Relaxed structures: NbMo3

A uniaxial stress strained NbMo3 along [010]. Positive strain is tensile. Indices refer to the conventional cell of the ordered crystal (Cmmm). On the cubic axes of the simpler crystal in which Nb and Mo aren't told apart, [010] is of the type <110>. The atoms and the rest of the lattice relaxed, so that the only stress is the imposed one.

NbMo3 (Cmmm), relaxed in optB88-vdW (VASP):
{"group": "Cmmm", "cell": {"a": 3.192, "b": 4.525, "c": 9.029}, "sites": [["Mo", "2b", 0, 0.5, 0], ["Mo", "4k", 0, 0, 0.2438], ["Nb", "2c", 0, 0.5, 0.5]]}

NbMo3 (Cmmm), -2% uniaxial strain along [010], relaxed in r2SCAN (VASP):
{"group": "Cmmm", "cell": {"a": 3.196, "b": 4.424, "c": 9.094}, "sites": [["Mo", "2b", 0, 0.5, 0], ["Mo", "4k", 0, 0, 0.2435], ["Nb", "2c", 0, 0.5, 0.5]]}

NbMo3 (Cmmm), -2% uniaxial strain along [010], relaxed in PBEsol (GPAW):
{"group": "Cmmm", "cell": {"a": 3.169, "b": 4.387, "c": 9.014}, "sites": [["Mo", "2b", 0, 0.5, 0], ["Mo", "4k", 0, 0, 0.2439], ["Nb", "2c", 0, 0.5, 0.5]]}

NbMo3 (Cmmm), -2% uniaxial strain along [010], relaxed in optB88-vdW (VASP):
{"group": "Cmmm", "cell": {"a": 3.203, "b": 4.435, "c": 9.116}, "sites": [["Mo", "2b", 0, 0.5, 0], ["Mo", "4k", 0, 0, 0.2438], ["Nb", "2c", 0, 0.5, 0.5]]}

NbMo3 (Cmmm), -1% uniaxial strain along [010], relaxed in r2SCAN (VASP):
{"group": "Cmmm", "cell": {"a": 3.189, "b": 4.469, "c": 9.051}, "sites": [["Mo", "2b", 0, 0.5, 0], ["Mo", "4k", 0, 0, 0.2434], ["Nb", "2c", 0, 0.5, 0.5]]}

NbMo3 (Cmmm), -1% uniaxial strain along [010], relaxed in PBEsol (GPAW):
{"group": "Cmmm", "cell": {"a": 3.163, "b": 4.432, "c": 8.972}, "sites": [["Mo", "2b", 0, 0.5, 0], ["Mo", "4k", 0, 0, 0.2438], ["Nb", "2c", 0, 0.5, 0.5]]}

NbMo3 (Cmmm), -1% uniaxial strain along [010], relaxed in optB88-vdW (VASP):
{"group": "Cmmm", "cell": {"a": 3.196, "b": 4.48, "c": 9.073}, "sites": [["Mo", "2b", 0, 0.5, 0], ["Mo", "4k", 0, 0, 0.2438], ["Nb", "2c", 0, 0.5, 0.5]]}

NbMo3 (Cmmm), +1% uniaxial strain along [010], relaxed in r2SCAN (VASP):
{"group": "Cmmm", "cell": {"a": 3.179, "b": 4.559, "c": 8.966}, "sites": [["Mo", "2b", 0, 0.5, 0], ["Mo", "4k", 0, 0, 0.2435], ["Nb", "2c", 0, 0.5, 0.5]]}

NbMo3 (Cmmm), +1% uniaxial strain along [010], relaxed in PBEsol (GPAW):
{"group": "Cmmm", "cell": {"a": 3.153, "b": 4.521, "c": 8.888}, "sites": [["Mo", "2b", 0, 0.5, 0], ["Mo", "4k", 0, 0, 0.2439], ["Nb", "2c", 0, 0.5, 0.5]]}

NbMo3 (Cmmm), +1% uniaxial strain along [010], relaxed in optB88-vdW (VASP):
{"group": "Cmmm", "cell": {"a": 3.187, "b": 4.57, "c": 8.984}, "sites": [["Mo", "2b", 0, 0.5, 0], ["Mo", "4k", 0, 0, 0.2438], ["Nb", "2c", 0, 0.5, 0.5]]}

NbMo3 (Cmmm), +2% uniaxial strain along [010], relaxed in r2SCAN (VASP):
{"group": "Cmmm", "cell": {"a": 3.175, "b": 4.604, "c": 8.923}, "sites": [["Mo", "2b", 0, 0.5, 0], ["Mo", "4k", 0, 0, 0.2435], ["Nb", "2c", 0, 0.5, 0.5]]}

NbMo3 (Cmmm), +2% uniaxial strain along [010], relaxed in PBEsol (GPAW):
{"group": "Cmmm", "cell": {"a": 3.149, "b": 4.566, "c": 8.846}, "sites": [["Mo", "2b", 0, 0.5, 0], ["Mo", "4k", 0, 0, 0.244], ["Nb", "2c", 0, 0.5, 0.5]]}

NbMo3 (Cmmm), +2% uniaxial strain along [010], relaxed in optB88-vdW (VASP):
{"group": "Cmmm", "cell": {"a": 3.183, "b": 4.616, "c": 8.94}, "sites": [["Mo", "2b", 0, 0.5, 0], ["Mo", "4k", 0, 0, 0.2439], ["Nb", "2c", 0, 0.5, 0.5]]}

NbMo3 (Cmmm), +2% uniaxial strain along [010], other dimensions held, relaxed in r2SCAN (VASP):
{"group": "Cmmm", "cell": {"a": 3.184, "b": 4.604, "c": 9.009}, "sites": [["Mo", "2b", 0, 0.5, 0], ["Mo", "4k", 0, 0, 0.2432], ["Nb", "2c", 0, 0.5, 0.5]]}

NbMo3 (Cmmm), +2% uniaxial strain along [010], other dimensions held, relaxed in PBEsol (GPAW):
{"group": "Cmmm", "cell": {"a": 3.158, "b": 4.566, "c": 8.931}, "sites": [["Mo", "2b", 0, 0.5, 0], ["Mo", "4k", 0, 0, 0.2437], ["Nb", "2c", 0, 0.5, 0.5]]}

NbMo3 (Cmmm), +2% uniaxial strain along [010], other dimensions held, relaxed in optB88-vdW (VASP):
{"group": "Cmmm", "cell": {"a": 3.191, "b": 4.616, "c": 9.029}, "sites": [["Mo", "2b", 0, 0.5, 0], ["Mo", "4k", 0, 0, 0.2436], ["Nb", "2c", 0, 0.5, 0.5]]}
